Relaxed structures: Ti

Hydrostatic pressure was applied to Ti. The atoms and the lattice relaxed at each pressure.

Ti (Im-3m), at 5 GPa, relaxed in PBE (Quantum ESPRESSO):
{"group": "Im-3m", "cell": {"a": 3.208}, "sites": [["Ti", "2a", 0, 0, 0]]}

Ti (Im-3m), at 10 GPa, relaxed in PBE (Quantum ESPRESSO):
{"group": "Im-3m", "cell": {"a": 3.167}, "sites": [["Ti", "2a", 0, 0, 0]]}

Ti (Im-3m), at 20 GPa, relaxed in PBE (Quantum ESPRESSO):
{"group": "Im-3m", "cell": {"a": 3.098}, "sites": [["Ti", "2a", 0, 0, 0]]}
